Relaxed structures: TaNb3Ti2C6

Films of TaNb3Ti2C6 were cut with (100) or (110) faces. Each has the bulk's composition, and bare surfaces. Indices refer to the conventional cell of the ordered crystal (C2/m). The in-plane lattice was held at the bulk's, and all atoms relaxed.

TaNb3Ti2C6 (C2/m), relaxed in PBEsol (GPAW):
{"group": "C2/m", "cell": {"a": 10.317, "b": 3.113, "c": 8.804, "beta": 115.33}, "sites": [["C", "4i", 0.0029, 0, 0.2509], ["C", "4i", 0.1664, 0.5, 0.0853], ["C", "4i", 0.1694, 0.5, 0.5825], ["Nb", "2c", 0, 0, 0.5], ["Nb", "4i", 0.1668, 0.5, 0.8291], ["Ta", "2a", 0, 0, 0], ["Ti", "4i", 0.1675, 0.5, 0.3372]]}

The (100) surface of TaNb3Ti2C6 (C2/m), 9.3 Å film, relaxed in r2SCAN (VASP):
24
Lattice="8.8708 0 0 0 3.1361 0 0 0 20.8222" pbc="T T F"
C 2.216 0 6.521
C 6.668 0 6.522
Nb 0.016 0 6.658
Ti 4.437 0 6.663
C 0.013 1.568 8.047
Ta 2.238 1.568 8.008
C 4.438 1.568 7.977
Nb 6.653 1.568 7.979
C 2.205 0 9.625
Nb 4.476 0 9.65
C 6.678 0 9.668
Ti 8.851 0 9.663
Nb 2.195 1.568 11.172
C 4.466 1.568 11.197
Ti 6.69 1.568 11.159
C 8.863 1.568 11.154
Nb 0.018 0 12.843
C 2.232 0 12.846
Ta 4.433 0 12.814
C 6.658 0 12.775
Ti 2.234 1.568 14.159
Nb 6.654 1.568 14.165
C 0.003 1.568 14.3
C 4.455 1.568 14.301

The (100) surface of TaNb3Ti2C6 (C2/m), 9.3 Å film, relaxed in PBEsol (GPAW):
24
Lattice="8.8041 0 0 0 3.1127 0 0 0 20.8222" pbc="T T F"
C 2.198 0 6.533
C 6.62 0 6.542
Nb 0.01 0 6.692
Ti 4.409 0 6.688
Ta 2.22 1.556 8.032
C 4.41 1.556 8.004
Nb 6.603 1.556 8.021
C 0.009 1.556 8.081
C 2.189 0 9.63
Nb 4.435 0 9.648
C 6.629 0 9.666
Ti 8.79 0 9.666
Nb 2.185 1.556 11.174
C 4.431 1.556 11.192
Ti 6.634 1.556 11.156
C 8.795 1.556 11.156
C 6.611 0 12.742
Nb 0.017 0 12.801
C 2.21 0 12.818
Ta 4.4 0 12.79
Ti 2.211 1.556 14.134
Nb 6.61 1.556 14.131
C 0 1.556 14.28
C 4.422 1.556 14.289

The (110) surface of TaNb3Ti2C6 (C2/m), 8.9 Å film, relaxed in r2SCAN (VASP):
36
Lattice="5.4306 -0.0004 0 -1.7971 8.0929 0 0 0 20.8751" pbc="T T F"
C 2.646 3.665 6.509
C -0.982 7.727 6.506
Nb 1.717 1.695 6.657
Ti 3.516 5.687 6.672
C 0.049 2.409 7.47
C 1.883 6.445 7.48
Ta 4.588 0.343 7.592
Nb 1.008 4.438 7.616
Nb 0.068 7.217 8.34
C 2.721 1.246 8.404
Ti 3.688 3.25 8.395
C -0.924 5.239 8.394
C 1.85 4.06 9.447
C 3.606 8.073 9.42
Nb 0.935 2.022 9.531
Ti 2.762 6.041 9.518
Ta 3.618 0.813 10.438
C 4.507 2.835 10.43
Nb 0.004 4.86 10.438
C 0.932 6.884 10.445
Nb -0.926 7.697 11.344
Ti 2.678 3.678 11.358
C 3.59 5.659 11.428
C 1.834 1.646 11.456
C 4.516 0.38 12.471
Nb -0.059 2.503 12.535
C 0.933 4.48 12.481
Ti 1.751 6.469 12.48
Ta 2.648 1.283 13.283
Nb -0.999 5.281 13.259
C 3.557 3.274 13.395
C -0.04 7.31 13.405
Ti 1.924 4.032 14.203
Nb -1.708 8.024 14.218
C 0.992 1.993 14.369
C 2.794 6.054 14.366

The (110) surface of TaNb3Ti2C6 (C2/m), 8.9 Å film, relaxed in PBEsol (GPAW):
36
Lattice="5.3883 -0.0001 0 -1.7826 8.032 0 0 0 20.8751" pbc="T T F"
C 2.631 3.637 6.538
C -0.965 7.667 6.524
Nb 1.708 1.673 6.679
Ti 3.499 5.645 6.694
C 0.041 2.397 7.478
C 1.863 6.396 7.49
Ta 4.546 0.348 7.605
Nb 0.993 4.405 7.629
C 2.695 1.237 8.426
Ti 3.649 3.226 8.419
C -0.914 5.202 8.418
Nb 0.06 7.172 8.375
C 3.586 8.011 9.431
Nb 0.92 2.013 9.528
C 1.834 4.029 9.455
Ti 2.735 5.999 9.517
Ta 3.59 0.807 10.438
C 4.47 2.819 10.432
Nb 0.005 4.823 10.438
C 0.928 6.827 10.443
Nb -0.911 7.633 11.347
C 1.812 1.635 11.444
Ti 2.662 3.647 11.358
C 3.563 5.617 11.42
C 4.486 0.377 12.45
Nb -0.051 2.475 12.5
C 0.924 4.444 12.457
Ti 1.749 6.421 12.456
Nb -0.984 5.241 13.246
Ta 2.634 1.266 13.27
C 3.535 3.25 13.385
C -0.032 7.249 13.397
Ti 1.899 4.001 14.181
Nb -1.698 7.973 14.196
C 2.767 6.01 14.337
C 0.974 1.979 14.351
